Relaxed structures: CaFe4Sb12

In CaFe4Sb12, the spins of the Fe atoms were started parallel, alternating in sign from one plane of Fe to the next, or absent. Indices refer to the conventional cell of the ordered crystal (Im-3). The atoms, the lattice and the sizes of the moments relaxed in each state.

CaFe4Sb12 (Im-3), spins ferromagnetic, relaxed in PBEsol (VASP):
{"group": "Im-3", "cell": {"a": 9.064}, "sites": [["Ca", "2a", 0, 0, 0], ["Fe", "8c", 0.25, 0.25, 0.25], ["Sb", "24g", 0, 0.1626, 0.3341]]}

CaFe4Sb12 (started in Im-3), spins alternating (110) planes, relaxed in PBEsol (VASP):
{"group": "Immm", "cell": {"a": 9.056, "b": 9.063, "c": 9.069}, "sites": [["Ca", "2a", 0, 0, 0], ["Fe", "8k", 0.25, 0.25, 0.25], ["Sb", "8l", 0, 0.1627, 0.334], ["Sb", "8m", 0.1658, 0.5, 0.3371], ["Sb", "8n", 0.1629, 0.3344, 0]]}

CaFe4Sb12 (Im-3), no spin, relaxed in PBEsol (VASP):
{"group": "Im-3", "cell": {"a": 9.057}, "sites": [["Ca", "2a", 0, 0, 0], ["Fe", "8c", 0.25, 0.25, 0.25], ["Sb", "24g", 0, 0.1632, 0.3341]]}
